PbTi2HfO6 (P4/mmm)

This crystal was built from PbTi2SnO6 (P4/mmm; itself made from PbTiO3 by substitution) by replacing Sn by Hf.

Structure relaxed by PBEsol in the program GPAW. Relaxed separately: the machine-learned potential SevenNet-0.

Computing times, on virtual CPUs of a shared server
Method | k-points | One run
PBEsol (GPAW) | 8×8×4 | 2.6 min on 4 CPUs
SevenNet-0 | n/a | under 1 s on 1 CPU
One run is the wall time to compute the 10-atom cell from scratch, at fixed geometry with those k-points, plus any analysis of its bands, orbitals and charges, which differs between methods.

A machine-learned potential finds that this structure, once disturbed, distorts and gains at least 261 meV per atom. The density of states is a broadened average over interpolated bands, and can be 20% or more from the value at the Fermi level itself.

Tetragonal, P4/mmm (No. 123), with a = 3.735 Å, c = 8.144 Å
O 4i (0, 1/2, 0.181), 1c (1/2, 1/2, 0), 1d (1/2, 1/2, 1/2)
Ti 2h (1/2, 1/2, 0.246)
Hf 1a (0, 0, 0)
Pb 1b (0, 0, 1/2)

At 0 K, SevenNet-0 finds it unstable, with imaginary vibration at the zone centre (down to 206i cm⁻¹).

Formation energy (eV/atom): PBEsol gives −2.428, SevenNet-0 gives −2.421
Volume per atom (Å³): PBEsol gives 11.36, SevenNet-0 gives 11.88
Density of states at E_F (states/eV per atom): PBEsol gives 0.29

It has no band gap in PBEsol.